Relaxed structures: Co3PtCu3

Films of Co3PtCu3 with (11-20) faces were cut to different thicknesses. Each has the bulk's composition, and bare surfaces. The in-plane lattice was held at the bulk's, and all atoms relaxed.

Co3PtCu3 (R3m), spin-polarized, relaxed in r2SCAN:
{"group": "R3m", "cell": {"a": 2.569, "c": 44.553}, "sites": [["Co", "3a", 0, 0, 0.2862], ["Co", "3a", 0, 0, 0.7129], ["Co", "3a", 0, 0, 0.8598], ["Cu", "3a", 0, 0, 0.4254], ["Cu", "3a", 0, 0, 0.5729], ["Cu", "3a", 0, 0, 0.9996], ["Pt", "3a", 0, 0, 0.1432]]}

The (11-20) surface of Co3PtCu3 (R3m), 3.8 Å film, spin-polarized, relaxed in r2SCAN:
21
Lattice="14.9224 0.0261 0 -0.4499 4.4264 0 0 0 15.5558" pbc="T T F"
Pt 8.305 1.615 6.356
Cu 10.708 0.317 6.545
Cu -0.22 2.244 6.595
Co 6.074 2.871 6.65
Cu 3.867 4.167 6.596
Co 2.013 0.915 6.664
Co 12.434 3.437 6.725
Cu -0.003 0.027 7.778
Co 6.356 0.705 7.778
Co 12.673 1.245 7.778
Cu 4.049 1.937 7.778
Cu 10.374 2.475 7.778
Co 1.836 3.145 7.778
Pt 8.156 3.833 7.778
Co 12.434 3.437 8.831
Co 2.013 0.915 8.891
Co 6.074 2.871 8.906
Cu 10.708 0.317 9.011
Cu -0.22 2.244 8.961
Cu 3.867 4.167 8.959
Pt 8.305 1.615 9.199

The (11-20) surface of Co3PtCu3 (R3m), 3.8 Å film, spin-polarized, relaxed in PBEsol:
21
Lattice="14.5919 0 0 -0.4476 4.404 0 0 0 15.5558" pbc="T T F"
Pt 8.111 1.596 6.374
Cu 10.486 0.31 6.536
Cu -0.217 2.177 6.595
Cu 3.742 4.13 6.593
Co 1.981 0.953 6.722
Co 5.923 2.866 6.676
Co 12.166 3.387 6.723
Co 6.197 0.692 7.778
Co 12.4 1.195 7.778
Cu 3.961 1.929 7.778
Cu 10.158 2.447 7.778
Co 1.767 3.157 7.778
Pt 7.98 3.81 7.778
Cu -0.445 4.376 7.778
Co 1.981 0.953 8.834
Co 12.166 3.387 8.833
Co 5.923 2.866 8.88
Cu 10.486 0.31 9.02
Cu -0.217 2.177 8.961
Cu 3.742 4.13 8.963
Pt 8.111 1.596 9.182

The (11-20) surface of Co3PtCu3 (R3m), 5.1 Å film, spin-polarized, relaxed in r2SCAN:
28
Lattice="14.9224 0.0261 0 -0.4499 4.4264 0 0 0 16.8336" pbc="T T F"
Pt 8.278 1.627 6.324
Cu 10.722 0.33 6.569
Cu 14.695 2.212 6.677
Co 6.039 2.885 6.72
Co 12.494 3.471 6.738
Cu 3.82 4.112 6.668
Co 2.046 0.968 6.755
Co 6.33 0.703 7.712
Cu 4.068 1.904 7.738
Cu 10.424 2.513 7.653
Pt 8.171 3.849 7.679
Cu -0.438 4.417 7.716
Co 12.636 1.245 7.773
Co 1.797 3.144 7.752
Co 2.022 0.931 9.081
Cu -0.213 2.204 9.118
Co 6.105 2.916 9.122
Co 12.411 3.458 9.061
Cu 3.843 4.117 9.096
Cu 10.649 0.299 9.18
Pt 8.396 1.636 9.155
Co 6.264 0.672 10.114
Co 12.719 1.258 10.096
Co 1.821 3.181 10.079
Cu 4.045 1.899 10.166
Cu 14.47 4.425 10.157
Cu 10.497 2.544 10.265
Pt 8.053 3.84 10.509

The (11-20) surface of Co3PtCu3 (R3m), 5.1 Å film, spin-polarized, relaxed in PBEsol:
28
Lattice="14.5919 0 0 -0.4476 4.404 0 0 0 16.8336" pbc="T T F"
Pt 8.098 1.588 6.331
Cu 10.497 0.293 6.557
Cu 3.731 4.132 6.643
Cu -0.217 2.178 6.654
Co 5.904 2.866 6.743
Co 1.984 0.962 6.816
Co 12.192 3.399 6.806
Co 6.167 0.689 7.731
Cu 3.961 1.93 7.746
Cu 10.196 2.442 7.685
Pt 7.972 3.802 7.676
Cu -0.438 4.386 7.732
Co 12.388 1.205 7.765
Co 1.76 3.16 7.751
Cu 10.42 0.24 9.149
Co 1.984 0.958 9.082
Cu -0.214 2.184 9.102
Co 5.943 2.891 9.103
Co 12.164 3.407 9.069
Cu 3.737 4.132 9.087
Pt 8.196 1.6 9.158
Co 12.415 1.197 10.028
Co 1.76 3.164 10.017
Co 6.128 0.664 10.091
Cu 3.954 1.93 10.191
Cu -0.441 4.38 10.18
Cu 10.273 2.495 10.276
Pt 7.875 3.79 10.502

The (11-20) surface of Co3PtCu3 (R3m), 6.4 Å film, spin-polarized, relaxed in r2SCAN:
35
Lattice="14.9224 0.0261 0 -0.4499 4.4264 0 0 0 18.1115" pbc="T T F"
Pt 8.286 1.622 6.314
Cu 10.73 0.357 6.531
Cu 14.699 2.204 6.664
Co 6.002 2.875 6.71
Cu 3.803 4.127 6.663
Co 2.039 0.964 6.782
Co 12.516 3.478 6.761
Pt 8.158 3.843 7.612
Co 6.328 0.693 7.744
Cu 10.442 2.534 7.665
Co 12.648 1.243 7.812
Cu 4.05 1.918 7.794
Co 1.792 3.152 7.823
Cu -0.433 4.404 7.795
Cu 10.686 0.304 9.056
Co 2.041 0.928 9.056
Pt 8.382 1.628 9.056
Cu 14.686 2.206 9.056
Co 6.082 2.909 9.056
Co 12.42 3.419 9.056
Cu 3.862 4.139 9.056
Co 12.648 1.243 10.3
Cu 4.05 1.918 10.318
Co 1.792 3.152 10.288
Cu -0.433 4.404 10.317
Co 6.328 0.693 10.368
Cu 10.442 2.534 10.446
Pt 8.158 3.843 10.5
Co 2.039 0.964 11.329
Cu 14.699 2.204 11.448
Co 6.002 2.875 11.401
Co 12.516 3.478 11.35
Cu 3.803 4.127 11.449
Cu 10.73 0.357 11.581
Pt 8.286 1.622 11.798

The (11-20) surface of Co3PtCu3 (R3m), 6.4 Å film, spin-polarized, relaxed in PBEsol:
35
Lattice="14.5919 0 0 -0.4476 4.404 0 0 0 18.1115" pbc="T T F"
Pt 8.09 1.579 6.308
Cu 10.516 0.328 6.537
Cu 3.714 4.112 6.648
Cu -0.207 2.189 6.657
Co 5.883 2.835 6.721
Co 1.981 0.956 6.816
Co 12.206 3.419 6.809
Pt 7.967 3.796 7.617
Cu 10.205 2.471 7.695
Co 6.155 0.659 7.767
Co 12.408 1.222 7.823
Cu 3.95 1.917 7.782
Co 1.758 3.159 7.834
Cu -0.437 4.393 7.782
Cu 10.469 0.276 9.056
Co 1.979 0.951 9.056
Pt 8.164 1.586 9.056
Cu -0.22 2.194 9.056
Co 5.927 2.862 9.056
Co 12.152 3.416 9.056
Cu 3.748 4.122 9.056
Co 6.155 0.659 10.344
Co 12.408 1.222 10.289
Cu 3.95 1.917 10.329
Co 1.758 3.159 10.277
Cu -0.437 4.393 10.329
Cu 10.205 2.471 10.417
Pt 7.967 3.796 10.494
Co 1.981 0.956 11.295
Co 12.206 3.419 11.302
Co 5.883 2.835 11.39
Cu -0.207 2.189 11.454
Cu 3.714 4.112 11.463
Cu 10.516 0.328 11.574
Pt 8.09 1.579 11.803
